Relaxed structures: MgLa3Y2

A uniaxial stress strained MgLa3Y2 along [110]. Positive strain is tensile. The atoms and the rest of the lattice relaxed, so that the only stress is the imposed one.

MgLa3Y2 (P4/mmm), relaxed in optB88-vdW (VASP):
{"group": "P4/mmm", "cell": {"a": 3.725, "c": 14.305}, "sites": [["La", "1a", 0, 0, 0], ["La", "2g", 0, 0, 0.3472], ["Mg", "1d", 0.5, 0.5, 0.5], ["Y", "2h", 0.5, 0.5, 0.1718]]}

MgLa3Y2 (P4/mmm), relaxed in OFR2 (VASP):
{"group": "P4/mmm", "cell": {"a": 3.747, "c": 14.124}, "sites": [["La", "1a", 0, 0, 0], ["La", "2g", 0, 0, 0.3494], ["Mg", "1d", 0.5, 0.5, 0.5], ["Y", "2h", 0.5, 0.5, 0.1723]]}

MgLa3Y2 (P4/mmm), relaxed in LDA (CP2K):
{"group": "P4/mmm", "cell": {"a": 3.604, "c": 14.572}, "sites": [["La", "1a", 0, 0, 0], ["La", "2g", 0, 0, 0.3425], ["Mg", "1d", 0.5, 0.5, 0.5], ["Y", "2h", 0.5, 0.5, 0.1699]]}

MgLa3Y2 (P4/mmm), -1.5% uniaxial strain along [110], relaxed in PBEsol (our DFT code):
{"group": "Cmmm", "cell": {"a": 5.081, "b": 5.124, "c": 14.643}, "sites": [["La", "2a", 0, 0, 0], ["La", "4k", 0, 0, 0.3441], ["Mg", "2c", 0, 0.5, 0.5], ["Y", "4l", 0, 0.5, 0.1702]]}

MgLa3Y2 (P4/mmm), -1.5% uniaxial strain along [110], relaxed in optB88-vdW (VASP):
{"group": "Cmmm", "cell": {"a": 5.189, "b": 5.242, "c": 14.536}, "sites": [["La", "2a", 0, 0, 0], ["La", "4k", 0, 0, 0.3456], ["Mg", "2c", 0, 0.5, 0.5], ["Y", "4l", 0, 0.5, 0.1712]]}

MgLa3Y2 (P4/mmm), -1.5% uniaxial strain along [110], relaxed in r2SCAN (our DFT code) (doubtful: it relaxed to a cell whose proportions differ from the given one's by over 8%):
{"group": "Cmmm", "cell": {"a": 5.391, "b": 5.435, "c": 14.023}, "sites": [["La", "2a", 0, 0, 0], ["La", "4k", 0, 0, 0.3502], ["Mg", "2c", 0, 0.5, 0.5], ["Y", "4l", 0, 0.5, 0.1721]]}

MgLa3Y2 (P4/mmm), -1.5% uniaxial strain along [110], relaxed in OFR2 (VASP):
{"group": "Cmmm", "cell": {"a": 5.219, "b": 5.27, "c": 14.348}, "sites": [["La", "2a", 0, 0, 0], ["La", "4k", 0, 0, 0.3485], ["Mg", "2c", 0, 0.5, 0.5], ["Y", "4l", 0, 0.5, 0.1721]]}

MgLa3Y2 (P4/mmm), -0.75% uniaxial strain along [110], relaxed in PBEsol (our DFT code):
{"group": "Cmmm", "cell": {"a": 5.119, "b": 5.142, "c": 14.512}, "sites": [["La", "2a", 0, 0, 0], ["La", "4k", 0, 0, 0.3446], ["Mg", "2c", 0, 0.5, 0.5], ["Y", "4l", 0, 0.5, 0.1704]]}

MgLa3Y2 (P4/mmm), -0.75% uniaxial strain along [110], relaxed in optB88-vdW (VASP):
{"group": "Cmmm", "cell": {"a": 5.228, "b": 5.251, "c": 14.433}, "sites": [["La", "2a", 0, 0, 0], ["La", "4k", 0, 0, 0.3459], ["Mg", "2c", 0, 0.5, 0.5], ["Y", "4l", 0, 0.5, 0.1712]]}

MgLa3Y2 (P4/mmm), -0.75% uniaxial strain along [110], relaxed in r2SCAN (our DFT code) (doubtful: it relaxed to a cell whose proportions differ from the given one's by over 8%):
{"group": "Cmmm", "cell": {"a": 5.432, "b": 5.455, "c": 13.89}, "sites": [["La", "2a", 0, 0, 0], ["La", "4k", 0, 0, 0.3508], ["Mg", "2c", 0, 0.5, 0.5], ["Y", "4l", 0, 0.5, 0.1722]]}

MgLa3Y2 (P4/mmm), -0.75% uniaxial strain along [110], relaxed in OFR2 (VASP):
{"group": "Cmmm", "cell": {"a": 5.259, "b": 5.284, "c": 14.237}, "sites": [["La", "2a", 0, 0, 0], ["La", "4k", 0, 0, 0.349], ["Mg", "2c", 0, 0.5, 0.5], ["Y", "4l", 0, 0.5, 0.1722]]}

MgLa3Y2 (P4/mmm), +0.75% uniaxial strain along [110], relaxed in PBEsol (our DFT code):
{"group": "Cmmm", "cell": {"a": 5.17, "b": 5.197, "c": 14.286}, "sites": [["La", "2a", 0, 0, 0], ["La", "4k", 0, 0, 0.3456], ["Mg", "2c", 0, 0.5, 0.5], ["Y", "4l", 0, 0.5, 0.1707]]}

MgLa3Y2 (P4/mmm), +0.75% uniaxial strain along [110], relaxed in optB88-vdW (VASP):
{"group": "Cmmm", "cell": {"a": 5.276, "b": 5.307, "c": 14.215}, "sites": [["La", "2a", 0, 0, 0], ["La", "4k", 0, 0, 0.3474], ["Mg", "2c", 0, 0.5, 0.5], ["Y", "4l", 0, 0.5, 0.1718]]}

MgLa3Y2 (P4/mmm), +0.75% uniaxial strain along [110], relaxed in r2SCAN (our DFT code) (doubtful: it relaxed to a cell whose proportions differ from the given one's by over 8%):
{"group": "Cmmm", "cell": {"a": 5.488, "b": 5.514, "c": 13.65}, "sites": [["La", "2a", 0, 0, 0], ["La", "4k", 0, 0, 0.3519], ["Mg", "2c", 0, 0.5, 0.5], ["Y", "4l", 0, 0.5, 0.1726]]}

MgLa3Y2 (P4/mmm), +0.75% uniaxial strain along [110], relaxed in OFR2 (VASP):
{"group": "Cmmm", "cell": {"a": 5.318, "b": 5.338, "c": 13.999}, "sites": [["La", "2a", 0, 0, 0], ["La", "4k", 0, 0, 0.3501], ["Mg", "2c", 0, 0.5, 0.5], ["Y", "4l", 0, 0.5, 0.1725]]}

MgLa3Y2 (P4/mmm), +1.5% uniaxial strain along [110], relaxed in PBEsol (our DFT code):
{"group": "Cmmm", "cell": {"a": 5.183, "b": 5.235, "c": 14.184}, "sites": [["La", "2a", 0, 0, 0], ["La", "4k", 0, 0, 0.3461], ["Mg", "2c", 0, 0.5, 0.5], ["Y", "4l", 0, 0.5, 0.1708]]}

MgLa3Y2 (P4/mmm), +1.5% uniaxial strain along [110], relaxed in optB88-vdW (VASP):
{"group": "Cmmm", "cell": {"a": 5.289, "b": 5.347, "c": 14.104}, "sites": [["La", "2a", 0, 0, 0], ["La", "4k", 0, 0, 0.3482], ["Mg", "2c", 0, 0.5, 0.5], ["Y", "4l", 0, 0.5, 0.172]]}

MgLa3Y2 (P4/mmm), +1.5% uniaxial strain along [110], relaxed in r2SCAN (our DFT code) (doubtful: it relaxed to a cell whose proportions differ from the given one's by over 8%):
{"group": "Cmmm", "cell": {"a": 5.504, "b": 5.555, "c": 13.542}, "sites": [["La", "2a", 0, 0, 0], ["La", "4k", 0, 0, 0.3522], ["Mg", "2c", 0, 0.5, 0.5], ["Y", "4l", 0, 0.5, 0.1727]]}

MgLa3Y2 (P4/mmm), +1.5% uniaxial strain along [110], relaxed in OFR2 (VASP):
{"group": "Cmmm", "cell": {"a": 5.335, "b": 5.378, "c": 13.88}, "sites": [["La", "2a", 0, 0, 0], ["La", "4k", 0, 0, 0.3506], ["Mg", "2c", 0, 0.5, 0.5], ["Y", "4l", 0, 0.5, 0.1726]]}

MgLa3Y2 (P4/mmm), +1.5% uniaxial strain along [110], relaxed in LDA (CP2K):
{"group": "Cmmm", "cell": {"a": 5.112, "b": 5.174, "c": 14.38}, "sites": [["La", "2a", 0, 0, 0], ["La", "4k", 0, 0, 0.343], ["Mg", "2c", 0, 0.5, 0.5], ["Y", "4l", 0, 0.5, 0.1702]]}

MgLa3Y2 (P4/mmm), +1.5% uniaxial strain along [110], other dimensions held, relaxed in PBEsol (our DFT code):
{"group": "Cmmm", "cell": {"a": 5.158, "b": 5.235, "c": 14.391}, "sites": [["La", "2a", 0, 0, 0], ["La", "4k", 0, 0, 0.3455], ["Mg", "2c", 0, 0.5, 0.5], ["Y", "4l", 0, 0.5, 0.1708]]}

MgLa3Y2 (P4/mmm), +1.5% uniaxial strain along [110], other dimensions held, relaxed in optB88-vdW (VASP):
{"group": "Cmmm", "cell": {"a": 5.268, "b": 5.347, "c": 14.307}, "sites": [["La", "2a", 0, 0, 0], ["La", "4k", 0, 0, 0.3472], ["Mg", "2c", 0, 0.5, 0.5], ["Y", "4l", 0, 0.5, 0.1718]]}

MgLa3Y2 (P4/mmm), +1.5% uniaxial strain along [110], other dimensions held, relaxed in r2SCAN (our DFT code) (doubtful: it relaxed to a cell whose proportions differ from the given one's by over 8%):
{"group": "Cmmm", "cell": {"a": 5.473, "b": 5.555, "c": 13.766}, "sites": [["La", "2a", 0, 0, 0], ["La", "4k", 0, 0, 0.3517], ["Mg", "2c", 0, 0.5, 0.5], ["Y", "4l", 0, 0.5, 0.1726]]}

MgLa3Y2 (P4/mmm), +1.5% uniaxial strain along [110], other dimensions held, relaxed in OFR2 (VASP):
{"group": "Cmmm", "cell": {"a": 5.299, "b": 5.378, "c": 14.128}, "sites": [["La", "2a", 0, 0, 0], ["La", "4k", 0, 0, 0.3499], ["Mg", "2c", 0, 0.5, 0.5], ["Y", "4l", 0, 0.5, 0.1726]]}
